Trigonal NiSiO3 from first principles

This crystal was built from NiSnO3 (R3c) by replacing Sn by Si.

How was it computed?
Structure relaxed by r2SCAN in a DFT program. Relaxed separately: the hybrid HSE06 and PBEsol.

Computing times, on virtual CPUs of a shared Intel Xeon server
Method | k-points | One run
r2SCAN | 7×7×7 | 2.7 min on 1 CPU
PBEsol | 7×7×7 | 75 s on 1 CPU
r2SCAN (second run) | 7×7×7 | 3.7 min on 2 CPUs
HSE06 | 7×7×7 | 1.8 min on 6 CPUs
PBEsol+DMFT (w2dynamics) | 10×10×10 | not given
One run is the wall time to compute the 10-atom cell from scratch, at fixed geometry with those k-points, plus any analysis of its bands, orbitals and charges, which differs between methods. DMFT's k-points and times are for primitive cells, which can have fewer atoms, and one run covers its bands and all the iterations of its loop.

Bulk NiSiO3 was computed with parallel spins. At its relaxed geometry under PBEsol, the lower of two antiparallel starts ends within 15 meV per magnetic atom, so the true order is left open.

Where are the atoms?
The crystal is trigonal (R3c). Its primitive cell in POSCAR format:
NiSiO3
1.0
2.4054 1.3888 4.192
-2.4054 1.3888 4.192
0 -2.7775 4.192
O Ni Si
6 2 2
Direct
0.067 0.4502 0.6632
0.4502 0.6632 0.067
0.6632 0.067 0.4502
0.1632 0.9502 0.567
0.567 0.1632 0.9502
0.9502 0.567 0.1632
0.0072 0.0072 0.0072
0.5072 0.5072 0.5072
0.7976 0.7976 0.7976
0.2976 0.2976 0.2976

Si has 6 O at 1.75 to 1.89 Å; Ni has 6 O at 2.01 to 2.04 Å.

What does the calculation predict?
Property | r2SCAN | HSE06 | PBEsol
Band gap (eV) | 2.74 | 5.15 | 1.17
Formation energy (eV/atom) | −2.070 | −2.133 | −1.807
Spin moment per atom (μB) | 0.40 | 0.40 | 0.40
Volume per atom (Å³) | 8.40 | 8.39 | 8.37
Bulk modulus (GPa) | n/a | n/a | 253
Harmonic-mean hole mass (m_e) | 2.42 | n/a | 2.84

In r2SCAN the valence edge is mainly O p and Ni d; the conduction edge is mainly Ni d. Dynamical mean-field theory (PBEsol+DMFT in w2dynamics; U = 8.9 eV and J = 0.93 eV on Ni d; a static U of 8 eV on O p) describes the paramagnet at 600 K. Such results depend on U and J, and a gap is typically 0.6 eV off. The paramagnet is an insulator, whose states are 62% Ni d just below the gap and 90% just above. It has a gap of about 5.6 eV and unscreened d moments of up to 1.9 μB.

What is known of its stability?
At 0 K, r2SCAN finds no imaginary vibration at the zone centre.